Relaxed structures: Ga4TeSe3

The amount of Si in Ga4TeSe3 was varied, by putting it in place of one Ga atom (site 4 of 4) in cells of 32 and 8 atoms. In each cell the atoms and the lattice relaxed.

Si substituting for Ga (site 4 of 4) in Ga4TeSe3 (P3m1), 6.25% Si, relaxed in PBE+D3(BJ) (GPAW):
{"group": "P3m1", "cell": {"a": 7.731, "c": 15.985}, "sites": [["Ga", "1a", 0, 0, 0.8198], ["Ga", "1c", "2/3", "1/3", 0.1808], ["Ga", "1c", "2/3", "1/3", 0.3344], ["Ga", "3d", 0.1665, 0.333, 0.181], ["Ga", "3d", 0.1666, 0.3331, 0.3341], ["Ga", "3d", 0.5034, 0.0067, 0.8237], ["Ga", "3d", 0.5063, 0.0127, 0.6701], ["Se", "1a", 0, 0, 0.4058], ["Se", "1c", "2/3", "1/3", 0.5914], ["Se", "1c", "2/3", "1/3", 0.8995], ["Se", "3d", 0.0007, 0.5003, 0.4062], ["Se", "3d", 0.1604, 0.3209, 0.6017], ["Se", "3d", 0.1653, 0.3306, 0.8915], ["Si", "1a", 0, 0, 0.6657], ["Te", "1a", 0, 0, 0.0943], ["Te", "3d", 0.0005, 0.5003, 0.0946]]}

Si substituting for Ga (site 4 of 4) in Ga4TeSe3 (P3m1), 25% Si, spin-polarized, relaxed in PBE+D3(BJ) (GPAW):
8
Lattice="1.9501 -3.3776 0 -3.9001 0 0 0 0 -15.7006" pbc="T T T"
Se 0 -2.252 -13.958
Ga -1.95 -1.126 -12.84
Si -1.95 -1.126 -10.408
Se 0 -2.252 -9.519
Se -1.95 -1.126 -6.436
Ga 0 -2.252 -5.301
Ga 0 -2.252 -2.852
Te -1.95 -1.126 -1.488
